Relaxed structures: KGaH

In KGaH, one K atom in 24 was replaced by Rb, Cs or Ba. All runs used one cell of 72 atoms, in which the atoms and the lattice relaxed.

KGaH (C2/m), relaxed in r2SCAN:
{"group": "C2/m", "cell": {"a": 8.093, "b": 4.696, "c": 7.333, "beta": 111.48}, "sites": [["Ga", "4i", 0.1768, 0.5, 0.0276], ["H", "4i", 0.2394, 0, 0.7187], ["K", "4i", 0.0992, 0, 0.2954]]}

KGaH (C2/m), relaxed in r2SCAN+D4:
{"group": "C2/m", "cell": {"a": 8.053, "b": 4.674, "c": 7.283, "beta": 111.53}, "sites": [["Ga", "4i", 0.1768, 0.5, 0.0276], ["H", "4i", 0.2388, 0, 0.717], ["K", "4i", 0.0999, 0, 0.2974]]}

Rb substituting for K in KGaH (C2/m), 1 in 24, relaxed in r2SCAN:
72
Lattice="-7.0495 -6.7511 6.8369 7.0495 -6.7511 6.8369 -7.0495 9.463 6.8482" pbc="T T T"
K -0.003 0.007 2.027
K -4.7 -2.706 4.824
K -0.004 -2.711 4.817
K -2.354 1.353 4.818
K -4.7 5.415 4.836
H -2.358 -4.057 4.922
H 2.35 -4.073 4.9
H -4.7 -0.001 4.915
H -0.006 -0.001 4.916
Ga 2.35 -4.064 6.631
Ga -4.7 -0.001 6.647
Ga -0.005 -0.005 6.647
Ga -2.352 -4.055 6.654
Ga -4.7 -5.392 7.046
Ga 0 -5.398 7.022
Ga 4.699 -5.398 7.022
Ga 2.35 -1.361 7.013
Ga -7.048 -1.34 7.026
Ga -2.352 -1.34 7.026
Ga -4.7 2.717 7.02
Ga -7.048 6.768 7.045
H 2.35 -1.408 8.742
H -4.7 -5.382 8.776
H 0.005 -5.399 8.754
H 4.694 -5.399 8.754
K -0.003 -2.699 8.849
H -7.049 -1.34 8.758
H -2.35 -1.34 8.758
K -7.041 1.365 8.85
K -2.359 1.365 8.85
H -4.7 2.712 8.752
H -7.06 6.754 8.775
K -2.347 -6.744 8.864
K 2.35 -6.745 8.85
K -4.7 -2.684 8.861
K -4.7 5.411 8.867
K -2.345 -9.462 11.654
K -4.7 -5.401 11.675
K 0.004 -5.398 11.655
H -9.413 -2.68 11.744
H 0.014 -2.68 11.744
K -7.052 -1.344 11.66
K -2.347 -1.344 11.66
K -9.398 2.707 11.687
K -4.7 2.693 11.662
H 0.008 -10.808 11.759
H -2.344 -6.752 11.753
H -4.7 -2.689 11.758
H -11.749 1.366 11.823
H -7.055 1.356 11.763
H -2.344 1.356 11.763
Ga 0.002 -10.806 13.491
Ga -2.344 -6.756 13.484
Ga -9.404 -2.694 13.477
Ga -4.7 -2.693 13.489
Ga 0.004 -2.694 13.477
Ga -11.749 1.359 13.535
Ga -7.051 1.354 13.496
Ga -2.349 1.354 13.496
Ga -7.065 -4.029 13.855
Ga -2.334 -4.029 13.855
Ga -9.401 0.017 13.882
Ga -4.7 0.017 13.87
H -7.104 -4.011 15.584
H -2.295 -4.011 15.584
H -9.389 0.002 15.612
H -4.7 0.013 15.602
K -2.347 -9.45 15.685
K -7.049 -1.332 15.696
K -2.35 -1.332 15.696
Rb -4.7 -5.39 15.811
K -7.05 -4.044 18.524

Rb substituting for K in KGaH (C2/m), 1 in 24, relaxed in PBEsol:
72
Lattice="-6.9818 -6.6945 6.8163 6.9818 -6.6945 6.8163 -6.9818 9.3776 6.8215" pbc="T T T"
K -0.003 0.004 2.014
K -4.655 -2.682 4.815
K -0.004 -2.687 4.808
K -2.331 1.34 4.807
K -4.655 5.365 4.823
H -2.334 -4.021 4.901
H 2.327 -4.038 4.879
H -4.655 -0.002 4.892
H -0.005 -0.001 4.894
Ga -2.329 -4.017 6.642
Ga 2.327 -4.026 6.619
Ga -4.655 0.001 6.633
Ga -0.004 -0.002 6.633
Ga -4.655 -5.352 7.014
Ga 0.001 -5.356 6.994
Ga 4.654 -5.356 6.994
Ga 2.327 -1.353 6.983
Ga -6.98 -1.335 6.996
Ga -2.329 -1.335 6.996
Ga -4.655 2.686 6.988
Ga -6.98 6.702 7.009
H 0.005 -5.355 8.734
H 4.649 -5.355 8.734
H 2.327 -1.397 8.72
H -6.982 -1.333 8.736
H -2.327 -1.333 8.736
H -4.655 2.684 8.729
H -6.99 6.691 8.749
K -2.325 -6.69 8.83
K 2.327 -6.691 8.818
H -4.655 -5.341 8.754
K -4.655 -2.666 8.826
K -0.002 -2.679 8.815
K -6.974 1.349 8.815
K -2.335 1.349 8.815
K -4.655 5.359 8.828
K -2.323 -9.381 11.624
K -4.655 -5.356 11.641
K 0.004 -5.354 11.623
K -6.984 -1.335 11.627
K -2.325 -1.335 11.627
K -4.655 2.667 11.629
H 0.007 -10.715 11.717
H -2.322 -6.695 11.71
H -9.322 -2.661 11.7
H -4.655 -2.67 11.713
H 0.013 -2.661 11.7
H -6.986 1.341 11.718
H -2.323 1.341 11.718
K -9.307 2.682 11.652
H -11.636 1.351 11.766
Ga -2.323 -6.697 13.45
Ga -9.313 -2.672 13.44
Ga 0.004 -2.672 13.44
Ga 0.002 -10.712 13.458
Ga -4.655 -2.671 13.453
Ga -11.636 1.345 13.491
Ga -6.983 1.341 13.459
Ga -2.327 1.341 13.459
Ga -6.996 -4.004 13.803
Ga -2.313 -4.004 13.803
Ga -9.311 0.007 13.825
Ga -4.655 0.007 13.816
H -7.034 -3.984 15.54
H -2.275 -3.984 15.54
K -2.325 -9.373 15.631
K -6.982 -1.328 15.638
K -2.327 -1.328 15.638
H -9.3 -0.004 15.565
H -4.655 0.005 15.556
Rb -4.655 -5.35 15.744
K -6.984 -4.013 18.468

Rb substituting for K in KGaH (C2/m), 1 in 24, relaxed in r2SCAN+D4:
72
Lattice="-7.0174 -6.7139 6.7871 7.0174 -6.7139 6.7871 -7.0174 9.4149 6.8022" pbc="T T T"
K -0.003 0.008 2.027
K -4.678 -2.691 4.776
K -0.005 -2.696 4.769
K -2.343 1.346 4.771
K -4.678 5.388 4.79
H 2.339 -4.051 4.852
H -2.348 -4.035 4.874
H -4.678 0 4.868
H -0.006 0 4.87
Ga -2.341 -4.035 6.606
Ga 2.339 -4.044 6.583
Ga -4.678 -0.002 6.599
Ga -0.005 -0.006 6.6
Ga -4.678 -5.36 6.996
Ga 0 -5.365 6.971
Ga 4.678 -5.365 6.971
Ga -7.016 -1.329 6.976
Ga -2.341 -1.329 6.976
Ga 2.339 -1.35 6.963
Ga -4.678 2.707 6.971
Ga -7.016 6.736 6.998
H 0.005 -5.368 8.703
H 4.673 -5.368 8.703
H -4.678 -5.35 8.726
H 2.339 -1.399 8.691
H -7.017 -1.33 8.708
H -2.339 -1.33 8.708
H -4.678 2.701 8.703
H -7.029 6.72 8.728
K -2.336 -6.706 8.814
K 2.339 -6.707 8.799
K -4.678 -2.666 8.811
K -0.003 -2.682 8.799
K -7.009 1.361 8.801
K -2.348 1.361 8.801
K -4.678 5.385 8.819
K -2.335 -9.41 11.557
K -4.678 -5.371 11.577
K 0.004 -5.368 11.558
H -9.371 -2.663 11.649
H 0.014 -2.663 11.649
K -7.02 -1.335 11.564
K -2.336 -1.335 11.564
K -9.357 2.695 11.591
K -4.678 2.681 11.567
H 0.009 -10.749 11.661
H -2.333 -6.714 11.657
H -4.678 -2.672 11.662
H -11.696 1.362 11.733
H -7.024 1.352 11.669
H -2.333 1.352 11.669
Ga 0.002 -10.749 13.394
Ga -2.334 -6.72 13.387
Ga -9.361 -2.679 13.381
Ga -4.678 -2.678 13.393
Ga 0.005 -2.679 13.381
Ga -7.019 1.347 13.401
Ga -2.338 1.347 13.401
Ga -11.696 1.352 13.443
Ga -7.033 -4.002 13.756
Ga -2.323 -4.002 13.756
Ga -9.358 0.022 13.785
Ga -4.678 0.022 13.772
H -7.072 -3.986 15.485
H -2.284 -3.986 15.485
H -9.345 0.006 15.515
H -4.678 0.017 15.503
K -2.337 -9.396 15.586
K -7.016 -1.321 15.599
K -2.34 -1.321 15.599
Rb -4.678 -5.357 15.71
K -7.017 -4.019 18.379

Cs substituting for K in KGaH (C2/m), 1 in 24, relaxed in r2SCAN:
72
Lattice="-7.0582 -6.7509 6.8698 7.0582 -6.7509 6.8698 -7.0582 9.468 6.8861" pbc="T T T"
K -0.01 0.01 2.052
K -0.013 -2.724 4.837
K -2.364 1.359 4.835
H 2.353 -4.106 4.906
K -4.705 -2.71 4.858
H -4.705 -0.006 4.939
H -0.014 -0.005 4.937
K -4.705 5.446 4.881
H -2.375 -4.069 4.961
Ga 2.353 -4.079 6.637
Ga -2.358 -4.06 6.696
Ga -4.705 -0.001 6.672
Ga -0.012 -0.011 6.668
Ga 2.353 -1.381 7.019
Ga -4.705 2.729 7.04
Ga -4.705 -5.386 7.115
Ga 0.001 -5.398 7.052
Ga 4.705 -5.398 7.052
Ga -7.055 -1.334 7.056
Ga -2.356 -1.334 7.056
Ga -7.055 6.776 7.105
H 2.353 -1.476 8.741
H -4.705 -5.352 8.845
H 0.014 -5.397 8.785
H 4.691 -5.397 8.785
H -7.06 -1.33 8.789
H -2.351 -1.33 8.789
H -4.705 2.718 8.775
H -7.091 6.741 8.835
K -2.343 -6.741 8.922
K 2.353 -6.745 8.884
K -4.705 -2.665 8.906
K -0.003 -2.701 8.877
K -7.042 1.375 8.876
K -2.369 1.375 8.876
K -4.705 5.408 8.92
K -2.34 -9.475 11.707
K -4.705 -5.4 11.743
K 0.011 -5.392 11.705
K -7.066 -1.335 11.715
K -2.345 -1.335 11.715
K -4.705 2.678 11.723
H 0.022 -10.82 11.831
H -2.339 -6.756 11.807
H -9.446 -2.652 11.789
H -4.705 -2.677 11.815
H 0.035 -2.652 11.789
H -7.076 1.359 11.834
H -2.335 1.358 11.834
K -9.421 2.706 11.781
H -11.764 1.382 11.991
Ga -2.341 -6.762 13.538
Ga -9.422 -2.687 13.523
Ga -4.705 -2.684 13.546
Ga 0.011 -2.687 13.523
Ga 0.005 -10.81 13.566
Ga -7.062 1.354 13.569
Ga -2.349 1.354 13.569
Ga -11.764 1.365 13.676
Ga -7.093 -4.012 13.898
Ga -2.318 -4.012 13.898
Ga -4.705 0.026 13.936
Ga -9.414 0.025 13.975
H -7.174 -3.974 15.622
H -2.237 -3.974 15.622
K -2.349 -9.452 15.746
H -9.379 -0.01 15.704
H -4.705 0.018 15.67
K -7.051 -1.328 15.767
K -2.36 -1.328 15.767
Cs -4.705 -5.387 15.992
K -7.048 -4.045 18.651

Cs substituting for K in KGaH (C2/m), 1 in 24, relaxed in PBEsol:
72
Lattice="-6.9862 -6.6939 6.8486 6.9862 -6.6939 6.8486 -6.9862 9.3785 6.8554" pbc="T T T"
K -0.008 0.006 2.037
K -4.657 -2.686 4.847
K -0.012 -2.698 4.828
K -2.339 1.345 4.823
H 2.329 -4.069 4.886
H -2.347 -4.031 4.938
H -4.657 -0.006 4.916
H -0.012 -0.004 4.915
K -4.657 5.392 4.861
Ga 2.329 -4.038 6.626
Ga -2.333 -4.02 6.681
Ga -4.657 0.002 6.657
Ga -0.009 -0.006 6.655
Ga 0 -5.359 7.024
Ga 4.657 -5.359 7.024
Ga 2.329 -1.373 6.991
Ga -6.983 -1.333 7.025
Ga -2.332 -1.333 7.025
Ga -4.658 2.692 7.007
Ga -4.657 -5.348 7.079
Ga -6.983 6.704 7.063
H 2.329 -1.462 8.721
H -4.657 2.686 8.75
H 0.013 -5.355 8.766
H 4.645 -5.355 8.766
H -4.657 -5.316 8.819
K -0.002 -2.682 8.845
H -6.987 -1.325 8.767
H -2.328 -1.325 8.767
K -6.971 1.355 8.841
K -2.344 1.355 8.841
H -7.013 6.676 8.802
K -2.32 -6.688 8.885
K 2.329 -6.691 8.852
K -4.657 -2.651 8.87
K -4.657 5.352 8.877
K -2.317 -9.392 11.676
K -4.657 -5.355 11.705
K 0.01 -5.349 11.672
H -9.349 -2.636 11.743
H 0.034 -2.636 11.743
K -6.994 -1.328 11.679
K -2.321 -1.328 11.679
K -4.657 2.65 11.685
K -9.322 2.678 11.737
H 0.019 -10.725 11.787
H -2.317 -6.698 11.764
H -4.657 -2.66 11.77
H -7.001 1.341 11.784
H -2.314 1.341 11.784
H -11.644 1.363 11.916
Ga 0.004 -10.713 13.53
Ga -2.32 -6.7 13.504
Ga -9.325 -2.665 13.485
Ga -4.657 -2.665 13.509
Ga 0.01 -2.665 13.485
Ga -6.99 1.34 13.527
Ga -2.325 1.34 13.527
Ga -11.644 1.35 13.617
Ga -7.017 -3.992 13.846
Ga -2.298 -3.992 13.846
Ga -9.318 0.01 13.911
Ga -4.657 0.01 13.88
H -7.095 -3.952 15.578
H -2.22 -3.952 15.578
H -4.657 0.007 15.622
K -2.326 -9.376 15.693
K -6.981 -1.328 15.707
K -2.334 -1.328 15.707
H -9.289 -0.018 15.651
Cs -4.657 -5.349 15.906
K -6.979 -4.016 18.586

Cs substituting for K in KGaH (C2/m), 1 in 24, relaxed in r2SCAN+D4:
72
Lattice="-7.0237 -6.7181 6.8214 7.0237 -6.7181 6.8214 -7.0237 9.4206 6.8362" pbc="T T T"
K -0.01 0.01 2.051
K -4.682 -2.697 4.81
K -0.013 -2.711 4.79
K -2.353 1.353 4.787
K -4.682 5.421 4.831
H 2.341 -4.086 4.86
H -2.364 -4.05 4.913
H -4.682 -0.005 4.892
H -0.014 -0.005 4.89
Ga 2.341 -4.059 6.59
Ga -2.346 -4.04 6.648
Ga -4.682 0 6.624
Ga -0.012 -0.011 6.62
Ga 0 -5.373 7.002
Ga 4.682 -5.373 7.002
Ga 2.341 -1.376 6.969
Ga -7.02 -1.329 7.005
Ga -2.345 -1.329 7.005
Ga -4.682 2.714 6.99
Ga -4.682 -5.36 7.067
Ga -7.021 6.741 7.055
H 0.014 -5.371 8.735
H 4.669 -5.371 8.735
H 2.341 -1.47 8.692
H -7.025 -1.325 8.739
H -2.34 -1.325 8.739
H -4.682 2.704 8.724
K 2.341 -6.712 8.834
H -4.682 -5.324 8.796
K -0.003 -2.689 8.827
K -7.008 1.368 8.828
K -2.357 1.368 8.828
H -7.058 6.705 8.784
K -2.331 -6.708 8.873
K -4.682 -2.651 8.856
K -4.682 5.38 8.87
K -2.328 -9.429 11.611
K -4.682 -5.374 11.645
K 0.011 -5.366 11.609
K -7.032 -1.329 11.618
K -2.333 -1.329 11.618
K -4.682 2.663 11.624
H 0.022 -10.768 11.735
H -2.327 -6.723 11.712
H -4.682 -2.664 11.719
H -9.401 -2.639 11.693
H 0.036 -2.639 11.693
H -7.042 1.351 11.736
H -2.323 1.351 11.736
K -9.376 2.69 11.682
H -11.706 1.375 11.901
Ga -2.33 -6.729 13.441
Ga -9.377 -2.673 13.427
Ga -4.682 -2.672 13.449
Ga 0.012 -2.673 13.427
Ga 0.005 -10.758 13.47
Ga -7.028 1.347 13.472
Ga -2.337 1.347 13.472
Ga -11.706 1.357 13.583
Ga -7.058 -3.994 13.8
Ga -2.307 -3.994 13.8
Ga -4.682 0.024 13.836
Ga -9.368 0.023 13.876
H -7.139 -3.956 15.523
H -2.226 -3.956 15.523
K -2.338 -9.407 15.649
H -9.331 -0.013 15.605
H -4.682 0.017 15.57
K -7.016 -1.324 15.67
K -2.349 -1.324 15.67
Cs -4.682 -5.362 15.887
K -7.013 -4.028 18.503

Ba substituting for K in KGaH (C2/m), 1 in 24, spin-polarized, relaxed in r2SCAN:
72
Lattice="-7.0523 -6.7639 6.8262 7.0523 -6.7639 6.8262 -7.0523 9.4762 6.8328" pbc="T T T"
K 0.004 -0.001 2
K -4.702 -2.72 4.82
K -0.004 -2.722 4.816
K -2.365 1.348 4.812
K -4.702 5.377 4.838
H -2.342 -4.052 4.919
H 2.351 -4.062 4.924
H -4.702 -0.001 4.911
H 0.009 0.008 4.934
Ga -2.347 -4.058 6.647
Ga 2.351 -4.074 6.65
Ga -4.702 0.001 6.64
Ga -0.025 -0.011 6.655
Ga -4.702 -5.407 7.002
Ga -0.001 -5.41 7.029
Ga 4.703 -5.41 7.029
Ga -7.04 -1.355 7.025
Ga -2.363 -1.355 7.025
Ga 2.351 -1.384 7.006
Ga -4.702 2.695 7.027
Ga -7.057 6.778 7.002
H -4.702 -5.433 8.738
H -7.035 6.785 8.733
K -2.354 -6.765 8.826
K 2.351 -6.766 8.844
H -0.001 -5.418 8.758
H 4.703 -5.418 8.758
K -4.702 -2.711 8.838
H -7.041 -1.348 8.75
H -2.362 -1.348 8.75
H 2.351 -1.324 8.751
H -4.702 2.704 8.755
K -4.702 5.425 8.831
K -0.018 -2.71 8.851
K -7.038 1.353 8.854
K -2.365 1.353 8.854
K -2.347 -9.486 11.643
K -4.702 -5.411 11.616
K 0.014 -5.416 11.638
K -7.062 -1.333 11.64
K -2.341 -1.333 11.64
H -0.009 -10.816 11.745
H -9.402 -2.714 11.746
H -0.001 -2.714 11.746
H -11.754 1.363 11.665
H -7.04 1.368 11.742
H -2.364 1.368 11.742
K -9.373 2.73 11.67
K -4.702 2.719 11.651
H -2.36 -6.756 11.761
H -4.702 -2.711 11.762
Ga -11.754 1.357 13.429
Ga -0.003 -10.821 13.473
Ga -2.326 -6.775 13.481
Ga -9.415 -2.696 13.469
Ga -4.702 -2.673 13.481
Ga 0.012 -2.696 13.469
Ga -7.046 1.362 13.471
Ga -2.357 1.362 13.471
Ga -7.084 -4.039 13.831
Ga -2.319 -4.039 13.831
Ga -9.398 0.015 13.828
Ga -4.702 0.016 13.853
Ba -4.702 -5.404 15.56
H -7.032 -4.066 15.577
H -2.372 -4.066 15.577
H -9.42 0.021 15.559
H -4.702 0.012 15.578
K -2.333 -9.473 15.677
K -7.06 -1.321 15.675
K -2.343 -1.321 15.675
K -7.082 -4.034 18.496

Ba substituting for K in KGaH (C2/m), 1 in 24, spin-polarized, relaxed in PBEsol:
72
Lattice="-6.9885 -6.6991 6.7983 6.9885 -6.6991 6.7983 -6.9885 9.386 6.8055" pbc="T T T"
K 0.006 -0.002 1.985
K -4.659 -2.698 4.804
K -0.002 -2.694 4.802
K -2.343 1.332 4.798
K -4.659 5.327 4.818
H -2.318 -4.01 4.892
H 2.33 -4.02 4.899
H -4.659 -0.004 4.885
H 0.011 0.009 4.912
Ga -2.325 -4.019 6.628
Ga 2.33 -4.034 6.633
Ga -4.659 -0.001 6.622
Ga -0.022 -0.01 6.641
Ga -4.659 -5.356 6.964
Ga -0.002 -5.359 6.992
Ga 4.661 -5.359 6.992
Ga 2.33 -1.364 6.974
Ga -6.978 -1.343 6.992
Ga -2.34 -1.343 6.992
Ga -4.659 2.67 6.989
Ga -6.995 6.715 6.963
H -4.659 -5.384 8.708
H -0.003 -5.368 8.731
H 4.662 -5.368 8.731
H -6.978 -1.336 8.726
H -2.34 -1.336 8.726
H 2.33 -1.298 8.726
H -4.659 2.68 8.726
H -6.972 6.721 8.702
K -2.336 -6.701 8.784
K 2.33 -6.701 8.803
K -4.659 -2.688 8.798
K -0.016 -2.683 8.813
K -6.975 1.341 8.815
K -2.343 1.341 8.815
K -4.659 5.376 8.788
K -2.327 -9.393 11.601
K -4.659 -5.361 11.577
K 0.014 -5.367 11.596
K -6.995 -1.321 11.598
K -2.323 -1.321 11.598
H -11.648 1.351 11.604
K -9.294 2.706 11.619
K -4.659 2.696 11.608
H -0.012 -10.71 11.691
H -2.34 -6.69 11.71
H -9.314 -2.689 11.69
H -4.659 -2.689 11.711
H -0.004 -2.689 11.69
H -6.978 1.358 11.683
H -2.34 1.358 11.683
Ga -0.005 -10.718 13.426
Ga -2.307 -6.709 13.44
Ga -9.33 -2.669 13.421
Ga -4.659 -2.652 13.44
Ga 0.012 -2.669 13.421
Ga -11.648 1.343 13.377
Ga -6.984 1.351 13.421
Ga -2.334 1.351 13.421
Ga -7.016 -4.003 13.77
Ga -2.302 -4.003 13.77
Ga -9.312 0.016 13.761
Ga -4.659 0.018 13.787
Ba -4.659 -5.349 15.488
H -6.96 -4.033 15.522
H -2.358 -4.033 15.522
H -9.334 0.022 15.5
H -4.659 0.017 15.519
K -2.314 -9.382 15.611
K -6.993 -1.308 15.608
K -2.326 -1.308 15.608
K -7.012 -3.993 18.418

Ba substituting for K in KGaH (C2/m), 1 in 24, spin-polarized, relaxed in r2SCAN+D4:
72
Lattice="-7.0205 -6.7334 6.7746 7.0205 -6.7334 6.7746 -7.0205 9.4331 6.7808" pbc="T T T"
K 0.003 -0.001 2
K -4.68 -2.708 4.769
K -0.005 -2.711 4.765
K -2.355 1.343 4.761
K -4.68 5.353 4.789
H -2.332 -4.034 4.87
H 2.34 -4.045 4.872
H -4.68 -0.001 4.86
H 0.009 0.008 4.883
Ga 2.34 -4.056 6.598
Ga -2.337 -4.04 6.597
Ga -4.68 0.001 6.589
Ga -0.025 -0.012 6.603
Ga 2.34 -1.379 6.95
Ga -7.025 6.748 6.95
Ga -4.68 -5.383 6.951
Ga -0.001 -5.386 6.975
Ga 4.681 -5.386 6.975
Ga -7.008 -1.349 6.97
Ga -2.352 -1.349 6.97
Ga -4.68 2.683 6.973
H -4.68 -5.408 8.685
H 0 -5.393 8.704
H 4.681 -5.393 8.704
H -7.01 -1.342 8.695
H -2.351 -1.342 8.695
H 2.34 -1.321 8.695
H -4.68 2.691 8.701
H -7.004 6.753 8.68
K -2.343 -6.734 8.775
K 2.34 -6.735 8.791
K -4.68 -2.698 8.786
K -0.018 -2.697 8.796
K -7.007 1.347 8.8
K -2.353 1.347 8.8
K -4.68 5.399 8.779
K -2.335 -9.444 11.54
K -4.68 -5.387 11.516
K 0.014 -5.391 11.536
K -7.031 -1.327 11.538
K -2.329 -1.327 11.538
K -4.68 2.705 11.549
H -0.008 -10.768 11.644
H -9.361 -2.7 11.644
H 0 -2.7 11.644
H -11.701 1.357 11.569
H -7.008 1.361 11.642
H -2.353 1.361 11.642
K -9.33 2.717 11.57
H -2.349 -6.726 11.658
H -4.68 -2.699 11.659
Ga -11.701 1.351 13.332
Ga -0.003 -10.773 13.371
Ga -2.315 -6.745 13.377
Ga -9.373 -2.684 13.367
Ga -4.68 -2.661 13.377
Ga 0.013 -2.684 13.367
Ga -7.014 1.355 13.37
Ga -2.346 1.355 13.37
Ga -7.053 -4.02 13.724
Ga -2.308 -4.02 13.724
Ga -9.356 0.014 13.724
Ga -4.68 0.016 13.748
Ba -4.68 -5.38 15.456
H -7.002 -4.047 15.47
H -2.359 -4.047 15.47
H -9.377 0.02 15.455
H -4.68 0.011 15.472
K -2.322 -9.43 15.571
K -7.029 -1.317 15.57
K -2.332 -1.317 15.57
K -7.051 -4.016 18.344
